Tetragonal Cd2ZnGe2O7 from first principles

This crystal was modelled from Ca2ZnGe2O7 (P-421m) by replacing Ca by Cd.

Structure relaxed by r2SCAN in the program VASP. Also run on that structure: the hybrid HSE06 (VASP). Relaxed separately: PBEsol (GPAW) and the machine-learned potential MACE-MPA-0.

Computing times, on virtual CPUs of a shared Intel Xeon server
Method | k-points | One run
r2SCAN (VASP) | 3×3×4 | not given
PBEsol (GPAW) | 3×3×4 | 3.6 min on 6 CPUs
MS2 (VASP) | 3×3×4 | not given
HSE06 (VASP) | 2×2×2 | not given
MACE-MPA-0 | n/a | under 1 s on 1 CPU
One run is the wall time to compute the 24-atom cell from scratch, at fixed geometry with those k-points, plus any analysis of its bands, orbitals and charges, which differs between methods.

A machine-learned potential finds that this structure, once disturbed, distorts and gains at least 30 meV per atom.

Tetragonal, P-421m (No. 113), with a = 7.959 Å, c = 5.058 Å
O 2c (0, 1/2, 0.216), 4e (0.635, 0.135, 0.279), 8f (0.092, 0.169, 0.229)
Cd 4e (0.342, 0.158, 0.472)
Zn 2a (0, 0, 0)
Ge 4e (0.146, 0.354, 0.062)

Zn has 4 O at 1.92 Å.

At 0 K, MACE-MPA-0 finds it unstable against strain.

Property | r2SCAN | HSE06 | PBEsol | MACE-MPA-0
Band gap (eV) | 1.75 | 2.97 | 1.29 | n/a
Formation energy (eV/atom) | −1.583 | n/a | −1.398 | −1.534
Volume per atom (Å³) | 13.35 | n/a | 13.63 | 14.42
Harmonic-mean electron mass (m_e) | 0.256 | n/a | 0.231 | n/a
Harmonic-mean hole mass (m_e) | 2.99 | n/a | n/a | n/a

In r2SCAN the gap is indirect; the valence edge is mainly O p and Zn d; the conduction edge is mainly Cd s and O s.